Relaxed structures: BiSbSTe2

Films of BiSbSTe2 with (010) faces were cut to different thicknesses. Each has the bulk's composition, and bare surfaces. Indices refer to the conventional cell of the ordered crystal (Pm). The in-plane lattice was held at the bulk's, and all atoms relaxed.

BiSbSTe2 (Pm), relaxed in LDA (CP2K):
{"group": "Pm", "cell": {"a": 7.259, "b": 4.196, "c": 10.148, "beta": 105.03}, "sites": [["Bi", "1a", 0.6006, 0, 0.792], ["Bi", "1b", 0.0768, 0.5, 0.7918], ["S", "1a", 0.7852, 0, 0.3429], ["S", "1b", 0.7082, 0.5, 0.6485], ["Sb", "1a", 0.4285, 0, 0.2109], ["Sb", "1b", 0.8981, 0.5, 0.2073], ["Te", "1a", 0.0042, 0, 0.0162], ["Te", "1a", 0.1858, 0, 0.6124], ["Te", "1b", 0.3132, 0.5, 0.3811], ["Te", "1b", 0.4995, 0.5, 0.9969]]}

The (010) surface of BiSbSTe2 (Pm), 6.3 Å film, relaxed in PBEsol (VASP):
15
Lattice="10.3773 0.0261 0 -1.8608 7.0156 0 0 0 17.2045" pbc="T T F"
Te 0.043 0.007 6.487
Te 6.154 1.397 6.488
Bi 7.046 4.238 6.613
S 1.861 5.446 6.854
Sb 1.529 3.087 7.051
Bi 8.231 0.586 8.602
Te 3.843 1.934 8.602
Te 9.199 3.57 8.602
S 5.471 4.916 8.602
Sb 0.231 6.422 8.602
Sb 1.529 3.087 10.154
S 1.861 5.446 10.35
Bi 7.046 4.238 10.592
Te 0.043 0.007 10.717
Te 6.154 1.397 10.717

The (010) surface of BiSbSTe2 (Pm), 6.3 Å film, relaxed in LDA (CP2K):
15
Lattice="10.1473 -0.0321 0 -1.8589 7.0178 0 0 0 17.2045" pbc="T T F"
Te 5.988 1.312 6.47
Te -1.809 7.014 6.483
Bi 6.82 4.161 6.592
S 1.895 5.465 6.875
Sb 1.475 3.139 7.022
Bi 8.041 0.515 8.602
Te 3.731 1.943 8.602
Te 8.95 3.504 8.602
S 5.266 4.844 8.602
Sb 0.203 6.433 8.602
Sb 1.475 3.139 10.182
S 1.895 5.465 10.33
Bi 6.82 4.161 10.612
Te 5.988 1.312 10.734
Te -1.809 7.014 10.722

The (010) surface of BiSbSTe2 (Pm), 10.5 Å film, relaxed in PBEsol (VASP):
25
Lattice="10.3773 0.0261 0 -1.8608 7.0156 0 0 0 21.4091" pbc="T T F"
Te 6.222 1.392 6.306
Te 0.14 0.02 6.484
Bi 7.238 4.112 6.672
Sb 1.319 3.184 6.775
S 2.015 5.503 6.978
Bi 8.142 0.542 8.382
S 5.512 4.91 8.443
Te 3.375 2.135 8.516
Sb 0.248 6.387 8.56
Te 9.411 3.482 8.684
Te 10.309 0.062 10.705
Te 6.109 1.361 10.705
Sb 1.584 3.037 10.705
Bi 6.944 4.264 10.705
S 1.938 5.447 10.705
Te 9.411 3.482 12.725
Sb 0.248 6.387 12.849
Te 3.375 2.135 12.893
Bi 8.142 0.542 13.027
S 5.512 4.91 12.966
S 2.015 5.503 14.431
Sb 1.319 3.184 14.634
Bi 7.238 4.112 14.737
Te 0.14 0.02 14.925
Te 6.222 1.392 15.103

The (010) surface of BiSbSTe2 (Pm), 10.5 Å film, relaxed in LDA (CP2K):
25
Lattice="10.1473 -0.0321 0 -1.8589 7.0178 0 0 0 21.4091" pbc="T T F"
Te 6.023 1.316 6.307
Te 0.15 0.011 6.485
Bi 7.003 4.044 6.663
Sb 1.303 3.216 6.762
S 2.027 5.508 7.009
Bi 7.948 0.477 8.374
S 5.278 4.86 8.43
Te 3.333 2.125 8.513
Sb 0.239 6.397 8.568
Te 9.154 3.424 8.672
Te 10.079 -0.003 10.705
Te 5.919 1.294 10.705
Sb 1.57 3.062 10.705
Bi 6.713 4.204 10.705
S 1.966 5.46 10.705
Te 9.154 3.424 12.737
Sb 0.239 6.397 12.842
Te 3.333 2.125 12.896
Bi 7.948 0.477 13.035
S 5.278 4.86 12.979
S 2.027 5.508 14.4
Sb 1.303 3.216 14.647
Bi 7.003 4.044 14.746
Te 0.15 0.011 14.924
Te 6.023 1.316 15.102

The (010) surface of BiSbSTe2 (Pm), 14.7 Å film, relaxed in PBEsol (VASP):
35
Lattice="10.3773 0.0261 0 -1.8608 7.0156 0 0 0 25.6136" pbc="T T F"
Te 6.252 1.378 6.323
Te 0.211 0.067 6.415
Bi 7.264 4.068 6.653
Sb 1.314 3.304 6.764
S 2.07 5.608 7.005
Bi 8.242 0.519 8.353
S 5.606 4.918 8.442
Sb 0.223 6.474 8.494
Te 3.275 2.241 8.574
Te 9.446 3.521 8.662
Te 6.058 1.332 10.559
Te 10.325 0.035 10.755
Sb 1.471 2.927 10.841
Bi 7.024 4.253 10.8
S 1.976 5.389 10.903
Bi 7.933 0.575 12.807
Te 3.468 2.027 12.807
Te 9.324 3.458 12.807
S 5.335 4.953 12.807
Sb 0.445 6.15 12.807
S 1.976 5.389 14.71
Sb 1.471 2.927 14.772
Bi 7.024 4.253 14.813
Te 10.325 0.035 14.858
Te 6.058 1.332 15.055
Te 3.275 2.241 17.039
Te 9.446 3.521 16.952
Sb 0.223 6.474 17.119
S 5.606 4.918 17.171
Bi 8.242 0.519 17.26
S 2.07 5.608 18.609
Sb 1.314 3.304 18.849
Bi 7.264 4.068 18.961
Te 0.211 0.067 19.198
Te 6.252 1.378 19.291

The (010) surface of BiSbSTe2 (Pm), 14.7 Å film, relaxed in LDA (CP2K):
35
Lattice="10.1473 -0.0321 0 -1.8589 7.0178 0 0 0 25.6136" pbc="T T F"
Te 0.224 0.061 6.412
Te 6.023 1.321 6.35
Bi 7.013 4.012 6.651
Sb 1.303 3.326 6.752
S 2.094 5.601 7.059
Bi 8.053 0.459 8.349
S 5.361 4.884 8.435
Sb 0.214 6.476 8.5
Te 3.243 2.224 8.567
Te 9.193 3.465 8.641
Te 5.884 1.259 10.561
Te 10.101 -0.031 10.751
Sb 1.45 2.943 10.824
Bi 6.802 4.195 10.8
S 1.996 5.398 10.899
Bi 7.748 0.508 12.807
Te 3.413 2.019 12.807
Te 9.055 3.403 12.807
S 5.1 4.897 12.807
Sb 0.463 6.149 12.807
S 1.996 5.398 14.715
Sb 1.45 2.943 14.79
Bi 6.802 4.195 14.813
Te 10.101 -0.031 14.863
Te 5.884 1.259 15.052
Te 3.243 2.224 17.046
Te 9.193 3.465 16.973
Sb 0.214 6.476 17.114
S 5.361 4.884 17.179
Bi 8.053 0.459 17.265
S 2.094 5.601 18.555
Sb 1.303 3.326 18.861
Bi 7.013 4.012 18.962
Te 0.224 0.061 19.202
Te 6.023 1.321 19.263
